Relaxed structures: GeSbS

In GeSbS, every Sb atom was replaced by P or Bi. Each began in the structure of GeSbS, and the atoms and the lattice relaxed within its symmetry.

GeSbS (C2/m), unstable to distortion according to a learned potential, relaxed in rev-vdW-DF2 (VASP):
{"group": "C2/m", "cell": {"a": 14.523, "b": 3.312, "c": 7.03, "beta": 114.02}, "sites": [["Ge", "4i", 0.0716, 0, 0.3594], ["S", "4i", 0.1366, 0.5, 0.2329], ["Sb", "4i", 0.1334, 0, 0.7794]]}

GePS (C2/m), unstable to distortion according to a learned potential, relaxed in rev-vdW-DF2 (VASP):
{"group": "C2/m", "cell": {"a": 13.86, "b": 3.219, "c": 6.632, "beta": 116.41}, "sites": [["Ge", "4i", 0.0681, 0, 0.3705], ["P", "4i", 0.1221, 0, 0.7637], ["S", "4i", 0.1369, 0.5, 0.241]]}

GeBiS (C2/m), relaxed in rev-vdW-DF2 (VASP):
{"group": "C2/m", "cell": {"a": 14.633, "b": 3.367, "c": 7.104, "beta": 112.47}, "sites": [["Bi", "4i", 0.1369, 0, 0.7805], ["Ge", "4i", 0.0717, 0, 0.3536], ["S", "4i", 0.1362, 0.5, 0.2259]]}

GeBiS (C2/m), held on the lattice of GeSbS, relaxed in r2SCAN+rVV10 (VASP):
{"group": "C2/m", "cell": {"a": 14.648, "b": 3.292, "c": 7.083, "beta": 114.25}, "sites": [["Bi", "4i", 0.1347, 0, 0.7845], ["Ge", "4i", 0.0729, 0, 0.3588], ["S", "4i", 0.1371, 0.5, 0.2368]]}

GeBiS (C2/m), held on the lattice of GeSbS, relaxed in rev-vdW-DF2 (VASP):
{"group": "C2/m", "cell": {"a": 14.527, "b": 3.312, "c": 7.029, "beta": 114.02}, "sites": [["Bi", "4i", 0.1381, 0, 0.7885], ["Ge", "4i", 0.073, 0, 0.3553], ["S", "4i", 0.1384, 0.5, 0.228]]}
